Relaxed structures: BeZn2CdSeTe3

Hydrostatic pressure was applied to BeZn2CdSeTe3. The atoms and the lattice relaxed at each pressure.

BeZn2CdSeTe3 (Pm), relaxed in PBEsol+D3 (GPAW):
{"group": "Pm", "cell": {"a": 7.239, "b": 4.149, "c": 7.252, "beta": 109.71}, "sites": [["Be", "1b", 0.2499, 0.5, 0.7507], ["Cd", "1a", 0.2645, 0, 0.2502], ["Se", "1a", 0.6426, 0, 0.3806], ["Te", "1a", 0.1289, 0, 0.8518], ["Te", "1b", 0.1201, 0.5, 0.401], ["Te", "1b", 0.6085, 0.5, 0.8711], ["Zn", "1a", 0.7445, 0, 0.7379], ["Zn", "1b", 0.741, 0.5, 0.2568]]}

BeZn2CdSeTe3 (Pm), relaxed in r2SCAN+D3(BJ) (VASP):
{"group": "Pm", "cell": {"a": 7.339, "b": 4.194, "c": 7.36, "beta": 109.87}, "sites": [["Be", "1b", 0.2493, 0.5, 0.7495], ["Cd", "1a", 0.2649, 0, 0.2501], ["Se", "1a", 0.6437, 0, 0.3814], ["Te", "1a", 0.1285, 0, 0.8513], ["Te", "1b", 0.1199, 0.5, 0.4015], ["Te", "1b", 0.6081, 0.5, 0.8712], ["Zn", "1a", 0.744, 0, 0.7375], ["Zn", "1b", 0.7417, 0.5, 0.2574]]}

BeZn2CdSeTe3 (Pm), relaxed in HSE06 (our DFT code):
{"group": "Pm", "cell": {"a": 7.393, "b": 4.225, "c": 7.416, "beta": 109.94}, "sites": [["Be", "1b", 0.2498, 0.5, 0.7492], ["Cd", "1a", 0.264, 0, 0.2505], ["Se", "1a", 0.6419, 0, 0.3806], ["Te", "1a", 0.1307, 0, 0.8515], ["Te", "1b", 0.1212, 0.5, 0.4028], ["Te", "1b", 0.6065, 0.5, 0.8704], ["Zn", "1a", 0.7443, 0, 0.7373], ["Zn", "1b", 0.7416, 0.5, 0.2578]]}

BeZn2CdSeTe3 (Pm), relaxed in HSE12 (VASP):
{"group": "Pm", "cell": {"a": 7.379, "b": 4.215, "c": 7.401, "beta": 109.95}, "sites": [["Be", "1b", 0.2498, 0.5, 0.7493], ["Cd", "1a", 0.264, 0, 0.2505], ["Se", "1a", 0.6422, 0, 0.3807], ["Te", "1a", 0.1306, 0, 0.8515], ["Te", "1b", 0.1212, 0.5, 0.4028], ["Te", "1b", 0.6064, 0.5, 0.8703], ["Zn", "1a", 0.7443, 0, 0.7373], ["Zn", "1b", 0.7415, 0.5, 0.2577]]}

BeZn2CdSeTe3 (Pm), at 2 GPa, relaxed in r2SCAN (our DFT code):
{"group": "Pm", "cell": {"a": 7.291, "b": 4.167, "c": 7.315, "beta": 109.88}, "sites": [["Be", "1b", 0.249, 0.5, 0.7494], ["Cd", "1a", 0.2655, 0, 0.2502], ["Se", "1a", 0.6441, 0, 0.3817], ["Te", "1a", 0.1287, 0, 0.8513], ["Te", "1b", 0.1197, 0.5, 0.4015], ["Te", "1b", 0.6077, 0.5, 0.8711], ["Zn", "1a", 0.7443, 0, 0.7381], ["Zn", "1b", 0.7409, 0.5, 0.2568]]}

BeZn2CdSeTe3 (Pm), at 2 GPa, relaxed in PBEsol (our DFT code):
{"group": "Pm", "cell": {"a": 7.227, "b": 4.134, "c": 7.252, "beta": 109.84}, "sites": [["Be", "1b", 0.2492, 0.5, 0.7505], ["Cd", "1a", 0.2654, 0, 0.2502], ["Se", "1a", 0.6442, 0, 0.3814], ["Te", "1a", 0.1292, 0, 0.851], ["Te", "1b", 0.1199, 0.5, 0.4021], ["Te", "1b", 0.6071, 0.5, 0.8706], ["Zn", "1a", 0.7444, 0, 0.7382], ["Zn", "1b", 0.7406, 0.5, 0.2559]]}

BeZn2CdSeTe3 (Pm), at 2 GPa, relaxed in HSE06 (our DFT code):
{"group": "Pm", "cell": {"a": 7.305, "b": 4.17, "c": 7.334, "beta": 109.96}, "sites": [["Be", "1b", 0.2497, 0.5, 0.7498], ["Cd", "1a", 0.2643, 0, 0.2499], ["Se", "1a", 0.6427, 0, 0.381], ["Te", "1a", 0.1304, 0, 0.8511], ["Te", "1b", 0.1211, 0.5, 0.4031], ["Te", "1b", 0.6063, 0.5, 0.8706], ["Zn", "1a", 0.7444, 0, 0.7377], ["Zn", "1b", 0.7411, 0.5, 0.2569]]}

BeZn2CdSeTe3 (Pm), at 2 GPa, relaxed in HSE12 (VASP):
{"group": "Pm", "cell": {"a": 7.293, "b": 4.162, "c": 7.322, "beta": 109.98}, "sites": [["Be", "1b", 0.2497, 0.5, 0.7498], ["Cd", "1a", 0.2642, 0, 0.2498], ["Se", "1a", 0.6429, 0, 0.3811], ["Te", "1a", 0.1305, 0, 0.851], ["Te", "1b", 0.1209, 0.5, 0.4031], ["Te", "1b", 0.6063, 0.5, 0.8706], ["Zn", "1a", 0.7445, 0, 0.7378], ["Zn", "1b", 0.741, 0.5, 0.2569]]}

BeZn2CdSeTe3 (Pm), at 4 GPa, relaxed in r2SCAN (our DFT code):
{"group": "Pm", "cell": {"a": 7.217, "b": 4.12, "c": 7.245, "beta": 109.89}, "sites": [["Be", "1b", 0.2487, 0.5, 0.7498], ["Cd", "1a", 0.2662, 0, 0.2497], ["Se", "1a", 0.6451, 0, 0.3822], ["Te", "1a", 0.1285, 0, 0.851], ["Te", "1b", 0.1196, 0.5, 0.4016], ["Te", "1b", 0.6071, 0.5, 0.8711], ["Zn", "1a", 0.7443, 0, 0.7386], ["Zn", "1b", 0.7405, 0.5, 0.2559]]}

BeZn2CdSeTe3 (Pm), at 4 GPa, relaxed in PBEsol (our DFT code):
{"group": "Pm", "cell": {"a": 7.154, "b": 4.089, "c": 7.183, "beta": 109.85}, "sites": [["Be", "1b", 0.2488, 0.5, 0.7508], ["Cd", "1a", 0.2662, 0, 0.2498], ["Se", "1a", 0.6454, 0, 0.382], ["Te", "1a", 0.1289, 0, 0.8507], ["Te", "1b", 0.1199, 0.5, 0.4023], ["Te", "1b", 0.6064, 0.5, 0.8706], ["Zn", "1a", 0.7443, 0, 0.7388], ["Zn", "1b", 0.7402, 0.5, 0.255]]}

BeZn2CdSeTe3 (Pm), at 4 GPa, relaxed in HSE06 (our DFT code):
{"group": "Pm", "cell": {"a": 7.229, "b": 4.123, "c": 7.264, "beta": 109.99}, "sites": [["Be", "1b", 0.2494, 0.5, 0.7502], ["Cd", "1a", 0.2648, 0, 0.2494], ["Se", "1a", 0.6436, 0, 0.3815], ["Te", "1a", 0.1302, 0, 0.8507], ["Te", "1b", 0.121, 0.5, 0.4034], ["Te", "1b", 0.6059, 0.5, 0.8707], ["Zn", "1a", 0.7444, 0, 0.7382], ["Zn", "1b", 0.7408, 0.5, 0.256]]}

BeZn2CdSeTe3 (Pm), at 4 GPa, relaxed in HSE12 (VASP):
{"group": "Pm", "cell": {"a": 7.219, "b": 4.116, "c": 7.253, "beta": 110.01}, "sites": [["Be", "1b", 0.2494, 0.5, 0.7502], ["Cd", "1a", 0.2647, 0, 0.2493], ["Se", "1a", 0.6438, 0, 0.3816], ["Te", "1a", 0.1302, 0, 0.8506], ["Te", "1b", 0.1209, 0.5, 0.4033], ["Te", "1b", 0.6059, 0.5, 0.8707], ["Zn", "1a", 0.7445, 0, 0.7383], ["Zn", "1b", 0.7406, 0.5, 0.2561]]}

BeZn2CdSeTe3 (Pm), at 8 GPa, relaxed in r2SCAN (our DFT code):
{"group": "Pm", "cell": {"a": 7.095, "b": 4.043, "c": 7.128, "beta": 109.89}, "sites": [["Be", "1b", 0.2476, 0.5, 0.75], ["Cd", "1a", 0.2682, 0, 0.249], ["Se", "1a", 0.6475, 0, 0.3836], ["Te", "1a", 0.1277, 0, 0.8504], ["Te", "1b", 0.1197, 0.5, 0.4017], ["Te", "1b", 0.6054, 0.5, 0.871], ["Zn", "1a", 0.7439, 0, 0.7398], ["Zn", "1b", 0.7401, 0.5, 0.2545]]}

BeZn2CdSeTe3 (Pm), at 8 GPa, relaxed in PBEsol (our DFT code):
{"group": "Pm", "cell": {"a": 7.035, "b": 4.013, "c": 7.067, "beta": 109.82}, "sites": [["Be", "1b", 0.247, 0.5, 0.7508], ["Cd", "1a", 0.269, 0, 0.2496], ["Se", "1a", 0.6485, 0, 0.3835], ["Te", "1a", 0.1279, 0, 0.8504], ["Te", "1b", 0.12, 0.5, 0.4023], ["Te", "1b", 0.604, 0.5, 0.8701], ["Zn", "1a", 0.7439, 0, 0.7402], ["Zn", "1b", 0.7398, 0.5, 0.2531]]}

BeZn2CdSeTe3 (Pm), at 8 GPa, relaxed in PBEsol+D3 (GPAW):
{"group": "Pm", "cell": {"a": 6.976, "b": 3.987, "c": 7.006, "beta": 109.66}, "sites": [["Be", "1b", 0.2476, 0.5, 0.7519], ["Cd", "1a", 0.2677, 0, 0.248], ["Se", "1a", 0.6474, 0, 0.3828], ["Te", "1a", 0.1267, 0, 0.8498], ["Te", "1b", 0.1213, 0.5, 0.4025], ["Te", "1b", 0.6046, 0.5, 0.8711], ["Zn", "1a", 0.743, 0, 0.7399], ["Zn", "1b", 0.7416, 0.5, 0.2539]]}

BeZn2CdSeTe3 (Pm), at 8 GPa, relaxed in r2SCAN+D3(BJ) (VASP):
{"group": "Pm", "cell": {"a": 7.07, "b": 4.027, "c": 7.096, "beta": 109.91}, "sites": [["Be", "1b", 0.2474, 0.5, 0.7494], ["Cd", "1a", 0.2685, 0, 0.2499], ["Se", "1a", 0.6482, 0, 0.3845], ["Te", "1a", 0.1287, 0, 0.8506], ["Te", "1b", 0.118, 0.5, 0.4009], ["Te", "1b", 0.6052, 0.5, 0.8701], ["Zn", "1a", 0.7458, 0, 0.7414], ["Zn", "1b", 0.7382, 0.5, 0.2532]]}

BeZn2CdSeTe3 (Pm), at 8 GPa, relaxed in HSE06 (our DFT code):
{"group": "Pm", "cell": {"a": 7.104, "b": 4.043, "c": 7.148, "beta": 110.02}, "sites": [["Be", "1b", 0.2485, 0.5, 0.7506], ["Cd", "1a", 0.2662, 0, 0.2485], ["Se", "1a", 0.6457, 0, 0.3827], ["Te", "1a", 0.1295, 0, 0.8501], ["Te", "1b", 0.121, 0.5, 0.4037], ["Te", "1b", 0.6046, 0.5, 0.8707], ["Zn", "1a", 0.7443, 0, 0.7393], ["Zn", "1b", 0.7403, 0.5, 0.2545]]}

BeZn2CdSeTe3 (Pm), at 8 GPa, relaxed in HSE12 (VASP):
{"group": "Pm", "cell": {"a": 7.097, "b": 4.038, "c": 7.141, "beta": 110.04}, "sites": [["Be", "1b", 0.2485, 0.5, 0.7507], ["Cd", "1a", 0.2661, 0, 0.2485], ["Se", "1a", 0.6459, 0, 0.3827], ["Te", "1a", 0.1294, 0, 0.8501], ["Te", "1b", 0.1211, 0.5, 0.4038], ["Te", "1b", 0.6045, 0.5, 0.8706], ["Zn", "1a", 0.7441, 0, 0.7392], ["Zn", "1b", 0.7403, 0.5, 0.2545]]}
